Computed properties of MgIn2 (C2/c)

The starting structure is a calculated one from the Alexandria database (agm005540354).

PBEsol: plane-wave DFT, gave the structure

Computing times, on virtual CPUs of a shared AMD EPYC server
Method | k-points | One run
PBEsol | 9×9×8 | 84 s on 1 CPU
r2SCAN | 9×9×8 | 68 s on 1 CPU
HSE06 | 7×7×7 | 69 s on 6 CPUs
One run is the wall time to compute the 6-atom cell from scratch, at fixed geometry with those k-points, plus any analysis of its bands, orbitals and charges, which differs between methods.

The plasma energy is the unscreened one, from the bands' slopes on the Fermi surface, which was sampled on a fine grid of its own, and not on the k-mesh. It is not the plasmon's energy, which is shifted by transitions between bands. Among metals that have been measured, Drude fits to optical data mostly come within 10% of such values for simple and noble metals. They are up to about 40% lower for transition metals and their compounds, and lower still for strongly correlated ones. The mean over directions is a root mean square. The product ρλ of resistivity and mean free path follows from the Fermi surface alone, which was sampled on a fine grid of its own, and not on the k-mesh. It assumes one mean free path λ for all electrons, and gives neither ρ nor λ by itself. The smaller it is, the less resistivity a thin film's or wire's surfaces add. As a guide to real films it is rough: among metals that have been measured, fits to resistivity against thickness match it for some, and are larger for most, at times tenfold. The mean over directions is a harmonic one.

The crystal is monoclinic (C2/c). Its primitive cell in extended XYZ format, in Å:
6
Lattice="4.7425 -2.7606 -0.3641 4.7425 2.7606 -0.3641 -4.5896 0 5.7799" pbc="T T T"
Mg 1.3 -2.016 3.971
Mg 3.595 2.016 1.081
In 5.179 -0.743 0.957
In -0.284 0.743 4.094
In 2.011 -0.743 1.204
In 2.884 0.743 3.847

Formation energy (eV/atom): PBEsol gives −0.071
Volume per atom (Å³): PBEsol gives 23.69
Drude plasma energy (mean over directions), in eV: PBEsol gives 7.75
Resistivity times mean free path, ρλ (mean over directions), in 10⁻¹⁶ Ω m²: PBEsol gives 9.6

It has no band gap in PBEsol, and the states at the Fermi level are mainly In p and In s. It has none in HSE06 either.

At 0 K, PBEsol finds almost no stiffness against one strain. r2SCAN in a DFT program and the machine-learned potential PET-MAD-S 1.6 relax the crystal into a higher symmetry, or very nearly so.